Crystal record: RuPt2Ni3Si6 (P4mm)

This crystal was derived from CoPt2Ni3Si6 (Pmm2; itself made from NiSi by substitution) by replacing Co by Ru.

VASP relaxed the cell in PBEsol, with PBE PAW potentials (Si, Ni, Ru_pv, Pt), a 450 eV cutoff, Gaussian smearing of 0.1 eV. A copy was also relaxed with the machine-learned potential SevenNet-l3i5.

Computing times, on virtual CPUs of a shared server
Method | k-points | One run
PBEsol (VASP) | 10×10×2 | 5.4 min on 4 CPUs
SevenNet-l3i5 | n/a | under 1 s on 1 CPU
One run is the wall time to compute the 12-atom cell from scratch, at fixed geometry with those k-points, plus any analysis of its bands, orbitals and charges, which differs between methods.

The density of states is a broadened average over interpolated bands, and can be 20% or more from the value at the Fermi level itself. Bulk RuPt2Ni3Si6 was computed with parallel spins. At its relaxed geometry under PBEsol, one antiparallel start ends about 15 meV per magnetic atom higher, and no other order was tried.

The crystal is tetragonal (P4mm). Its primitive cell in extended XYZ format, in Å:
12
Lattice="-3.2346 0 0 0 -3.2346 0 0 0 14.6168" pbc="T T T"
Si 0 0 0.539
Si -1.617 -1.617 4.12
Si 0 0 5.776
Si -1.617 -1.617 9.102
Si 0 0 10.537
Si -1.617 -1.617 13.694
Ru -1.617 -1.617 1.474
Ni 0 0 8.246
Ni 0 0 12.805
Ni -1.617 -1.617 11.389
Pt 0 0 3.365
Pt -1.617 -1.617 6.653

Property | PBEsol | SevenNet-l3i5
Formation energy (eV/atom) | −0.564 | −0.465
Spin moment per atom (μB) | 0.04 | n/a
Volume per atom (Å³) | 12.74 | 13.19
Density of states within 0.4 eV of E_F (states/eV per atom) | 0.29 | n/a

It has no band gap in PBEsol.

At 0 K, SevenNet-l3i5 finds it unstable against strain.